Relaxed structures: WMoTe4

Sheets with different numbers of (001) layers were taken from layered WMoTe4, stacked as in the bulk. Indices refer to the conventional cell of the ordered crystal (Pm). Each sheet stands free in vacuum, and its atoms and in-plane lattice relaxed.

WMoTe4 (Pm), relaxed in PBE+D3(BJ) (VASP):
{"group": "Pm", "cell": {"a": 6.288, "b": 3.488, "c": 13.424, "beta": 90.17}, "sites": [["Mo", "1a", 0.6708, 0, 0.4923], ["Mo", "1b", 0.8291, 0.5, 0.9922], ["Te", "1a", 0.0637, 0, 0.3939], ["Te", "1a", 0.4148, 0, 0.655], ["Te", "1a", 0.5812, 0, 0.1062], ["Te", "1a", 0.9294, 0, 0.8451], ["Te", "1b", 0.0869, 0.5, 0.155], ["Te", "1b", 0.4348, 0.5, 0.8939], ["Te", "1b", 0.5689, 0.5, 0.3451], ["Te", "1b", 0.9202, 0.5, 0.6062], ["W", "1a", 0.1867, 0, 0.0076], ["W", "1b", 0.3134, 0.5, 0.5076]]}

A sheet of WMoTe4 (Pm), 1 layer, relaxed in PBE+D3(BJ) (VASP):
6
Lattice="6.2823 0 0 0 3.4349 0 0 0 17.1606" pbc="T T F"
Te 5.835 0 6.496
Te 2.744 1.717 7.091
Mo 5.198 1.717 8.482
W 1.176 0 8.676
Te 3.624 0 10.068
Te 0.542 1.717 10.667

A sheet of WMoTe4 (Pm), 2 layers, relaxed in PBE+D3(BJ) (VASP):
12
Lattice="6.2721 0 0 0 3.4561 0 0 0 23.8735" pbc="T T F"
Te 5.832 0 6.442
Te 2.734 1.728 7.037
Mo 5.194 1.728 8.42
W 1.174 0 8.63
Te 3.631 0 9.973
Te 0.533 1.728 10.615
Te 3.561 1.728 13.26
Te 0.388 0 13.899
Mo 4.2 0 15.244
W 1.95 1.728 15.449
Te 5.765 1.728 16.835
Te 2.58 0 17.433
